Relaxed structures: Pt

In pure Pt, a fraction x of the Pt atoms was replaced by Ir. Every composition used one cell of 4 atoms, and the atoms and the lattice relaxed.

IrPt3 (Pm-3m), relaxed in PBEsol (Quantum ESPRESSO):
{"group": "Pm-3m", "cell": {"a": 3.892}, "sites": [["Ir", "1a", 0, 0, 0], ["Pt", "3c", 0, 0.5, 0.5]]}

IrPt (P4/mmm), relaxed in PBEsol (Quantum ESPRESSO):
{"group": "P4/mmm", "cell": {"a": 2.746, "c": 3.849}, "sites": [["Ir", "1a", 0, 0, 0], ["Pt", "1d", 0.5, 0.5, 0.5]]}

IrPt (P4/mmm), relaxed in PW91 (VASP):
{"group": "P4/mmm", "cell": {"a": 2.79, "c": 3.905}, "sites": [["Ir", "1a", 0, 0, 0], ["Pt", "1d", 0.5, 0.5, 0.5]]}

Ir3Pt (Pm-3m), relaxed in PBEsol (Quantum ESPRESSO):
{"group": "Pm-3m", "cell": {"a": 3.85}, "sites": [["Ir", "3d", 0, 0, 0.5], ["Pt", "1b", 0.5, 0.5, 0.5]]}
